Relaxed structures: LaCoC

Films of LaCoC were cut with (001) or (010) faces. Each has the bulk's composition, and bare surfaces. Indices refer to the conventional cell of the ordered crystal (P21/c). The in-plane lattice was held at the bulk's, and all atoms relaxed.

LaCoC (P21/c), relaxed in LDA (CP2K):
{"group": "P2_1/c", "cell": {"a": 5.241, "b": 6.215, "c": 6.417, "beta": 120.96}, "sites": [["C", "4e", 0.4512, 0.6689, 0.3142], ["Co", "4e", 0.4473, 0.6222, 0.6062], ["La", "4e", 0.1564, 0.0381, 0.3354]]}

The (001) surface of LaCoC (P21/c), 11.1 Å film, relaxed in r2SCAN (our DFT code):
24
Lattice="5.3325 0 0 0 6.25 0 0 0 22.9576" pbc="T T F"
La 3.543 3.588 6.531
Co 2.213 5.667 6.851
C 2.503 1.154 7.322
La 5.085 0.378 7.658
C 1.279 4.246 7.667
Co 1.641 2.449 8.247
Co 0.152 3.932 9.182
C 0.508 2.133 9.744
La 2.216 5.965 9.685
C 4.887 5.224 10.386
La 3.339 2.847 10.539
Co 5.16 0.794 10.849
Co 4.061 5.456 12.109
La 0.55 3.403 12.419
C 4.334 1.027 12.572
C 3.381 4.117 13.214
La 1.673 0.285 13.273
Co 3.737 2.318 13.775
Co 2.248 3.801 14.711
C 2.61 2.004 15.291
La 4.136 5.872 15.3
C 1.386 5.096 15.636
Co 1.676 0.583 16.106
La 0.346 2.662 16.426

The (001) surface of LaCoC (P21/c), 11.1 Å film, relaxed in PBEsol (our DFT code):
24
Lattice="5.2228 0 0 0 6.2348 0 0 0 22.9576" pbc="T T F"
La 3.649 3.552 6.674
Co 2.238 5.626 6.883
C 2.521 1.142 7.305
La 5.031 0.36 7.728
C 1.296 4.218 7.68
Co 1.64 2.424 8.231
Co 0.18 3.912 9.205
La 2.222 5.939 9.685
C 0.528 2.125 9.754
C 4.812 5.206 10.4
La 3.254 2.841 10.563
Co 5.079 0.793 10.857
Co 3.953 5.442 12.101
La 0.555 3.394 12.394
C 4.22 1.029 12.558
C 3.281 4.11 13.203
La 1.587 0.295 13.272
Co 3.629 2.323 13.752
Co 2.169 3.811 14.727
La 4 5.875 15.23
C 2.513 2.017 15.278
C 1.288 5.093 15.653
Co 1.571 0.609 16.075
La 0.16 2.683 16.283

The (001) surface of LaCoC (P21/c), 11.1 Å film, relaxed in LDA (CP2K):
24
Lattice="5.2384 0 0 0 6.2169 0 0 0 22.9576" pbc="T T F"
La 3.657 3.503 6.719
Co 2.197 5.621 6.938
C 2.459 1.135 7.346
La 4.991 0.351 7.742
C 1.303 4.212 7.736
Co 1.616 2.424 8.262
Co 0.165 3.914 9.224
La 2.22 5.946 9.725
C 0.492 2.129 9.757
C 4.826 5.198 10.416
La 3.246 2.858 10.558
Co 5.061 0.798 10.845
Co 3.998 5.419 12.113
La 0.574 3.359 12.4
C 4.233 1.018 12.542
La 1.6 0.271 13.233
C 3.328 4.088 13.201
Co 3.656 2.303 13.734
Co 2.204 3.793 14.695
C 2.517 2.005 15.222
La 4.067 5.866 15.215
C 1.361 5.081 15.611
Co 1.623 0.596 16.02
La 0.164 2.714 16.239

The (010) surface of LaCoC (P21/c), 9.4 Å film, relaxed in r2SCAN (our DFT code):
18
Lattice="5.3325 -0.0476 0 -1.9951 5.6263 0 0 0 21.3448" pbc="T T F"
La 1.751 1.649 6.509
C -0.687 1.968 7.124
Co -0.336 3.725 7.437
La 2.163 5.089 7.682
Co 3.421 2.32 8.548
C -1.174 4.021 8.99
C 3.003 1.011 9.716
Co -0.029 5.07 9.894
La 0.415 1.909 9.984
La 2.922 3.67 11.36
Co 3.367 0.509 11.45
C 0.334 4.567 11.629
C 4.511 1.558 12.355
Co -0.084 3.258 12.797
La 1.174 0.489 13.663
Co 3.673 1.854 13.908
C 4.025 3.611 14.221
La 1.586 3.929 14.836

The (010) surface of LaCoC (P21/c), 9.4 Å film, relaxed in PBEsol (our DFT code):
18
Lattice="5.2228 -0.0002 0 -1.9047 5.5552 0 0 0 21.3448" pbc="T T F"
La 1.749 1.637 6.528
C -0.657 1.949 7.123
Co -0.286 3.702 7.458
La 2.185 5.068 7.675
Co 3.364 2.335 8.552
C -1.135 3.974 9.017
C 2.984 1.009 9.71
Co 0.039 5.011 9.882
La 0.436 1.888 9.982
La 2.882 3.667 11.363
Co 3.28 0.544 11.463
C 0.334 4.546 11.635
C 4.454 1.581 12.328
Co -0.046 3.22 12.793
La 1.134 0.487 13.67
Co 3.604 1.853 13.886
C 3.975 3.606 14.222
La 1.569 3.918 14.817

The (010) surface of LaCoC (P21/c), 9.4 Å film, relaxed in LDA (CP2K):
18
Lattice="5.2381 -0.0114 0 -1.9226 5.506 0 0 0 21.3448" pbc="T T F"
La 1.695 1.61 6.515
C 4.54 1.934 7.146
Co -0.325 3.683 7.472
La 2.145 4.998 7.689
Co 3.356 2.305 8.561
C -1.159 3.944 9.028
C 2.989 0.995 9.717
Co 0.03 4.954 9.888
La 0.437 1.86 9.983
La 2.879 3.635 11.362
Co 3.285 0.541 11.457
C 0.326 4.5 11.628
C 4.475 1.551 12.317
Co -0.041 3.189 12.784
La 1.17 0.497 13.655
Co 3.64 1.812 13.873
C -1.224 3.561 14.199
La 1.62 3.884 14.83
